ScNbAs2Cl2 (P-6m2)

This crystal was derived from BiTaAs2Cl2 (P-6m2; itself made from MoSe2 by substitution) by replacing Ta by Nb, then replacing Bi by Sc.

How was it computed?
The geometry is from PBE+D3(BJ) (VASP, 450 eV cutoff) under symmetry constraints. Single-point runs followed with LAK (VASP).

Computing times, on virtual CPUs of a shared server
Method | k-points | One run
PBE+D3(BJ) (VASP) | 14×14×3 | 89 s on 1 CPU
LAK (VASP) | 14×14×3 | 5.4 min on 1 CPU
One run is the wall time to compute the 6-atom cell from scratch, at fixed geometry with those k-points, plus any analysis of its bands, orbitals and charges, which differs between methods.

A machine-learned potential finds that this structure, once disturbed, distorts and gains at least 87 meV per atom. The density of states is a broadened average over interpolated bands, and can be 20% or more from the value at the Fermi level itself.

Where are the atoms?
Hexagonal, P-6m2 (No. 187), with a = 3.142 Å, c = 13.941 Å
Cl 2i (2/3, 1/3, 0.1268)
As 2h (1/3, 2/3, 0.3476)
Nb 1c (1/3, 2/3, 0)
Sc 1f (2/3, 1/3, 1/2)

What does the calculation predict?
Formation energy (eV/atom): PBE+D3(BJ) gives −0.649
Volume per atom (Å³): PBE+D3(BJ) gives 19.87
Density of states at E_F (states/eV per atom): PBE+D3(BJ) gives 0.65, LAK gives 0.58

It has no band gap in PBE+D3(BJ), and the states at the Fermi level are mainly Sc d and Nb d.